HfSnN2F2 (Pm)

HfSnN2F2 was derived from HfTiN2F2 (Pm; itself made from TiO2 by substitution) by replacing Ti by Sn.

How was it computed?
We optimised the atoms and lattice with plane-wave PBEsol, keeping the symmetry. We then ran the hybrid HSE06+D3(BJ)-ATM on the result. For comparison we relaxed it with the machine-learned potential PET-OMat-S.

Computing times, on virtual CPUs of a shared Intel Xeon (Granite Rapids) server
Method | k-points | One run
PBEsol | 8×12×8 | 2.3 min on 2 CPUs
r2SCAN | 8×12×8 | 5.2 min on 1 CPU
HSE06+D3(BJ)-ATM | 5×7×5 | 5.1 min on 2 CPUs
PET-OMat-S | n/a | under 1 s on 1 CPU
One run is the wall time to compute the 6-atom cell from scratch, at fixed geometry with those k-points, plus any analysis of its bands, orbitals and charges, which differs between methods.

The cell's proportions changed by 25% as it relaxed. A machine-learned potential finds that this structure, once disturbed, distorts and gains at least 48 meV per atom.

Where are the atoms?
data_HfSnN2F2
_symmetry_space_group_name_H-M 'Pm'
_symmetry_Int_Tables_number 6
_cell_length_a 5.185
_cell_length_b 3.262
_cell_length_c 5.603
_cell_angle_alpha 90
_cell_angle_beta 101.59
_cell_angle_gamma 90
loop_
_atom_site_label
_atom_site_fract_x
_atom_site_fract_y
_atom_site_fract_z
N1 0.3177 0.5 0.3166
N2 0.1979 0 0.8174
F1 0.8669 0 0.1242
F2 0.6864 0.5 0.7323
Sn1 0.3697 0 0.5308
Hf1 0.0615 0.5 0.9787

Hf has 3 F at 2.15 to 2.16 and 3 N at 2.06 to 2.08 Å; Sn has 3 N at 1.99 to 2.01 Å.

What does the calculation predict?
Band gap (eV): PBEsol gives 1.60, HSE06+D3(BJ)-ATM gives 2.92
Formation energy (eV/atom): PBEsol gives −1.652
Volume per atom (Å³): PBEsol gives 15.47, PET-OMat-S gives 15.34
Harmonic-mean electron mass (m_e): PBEsol gives 0.521
Harmonic-mean hole mass (m_e): PBEsol gives 1.56

In PBEsol the gap is direct; the valence edge is mainly N p.

What is known of its stability?
At 0 K, PET-OMat-S finds it unstable against strain.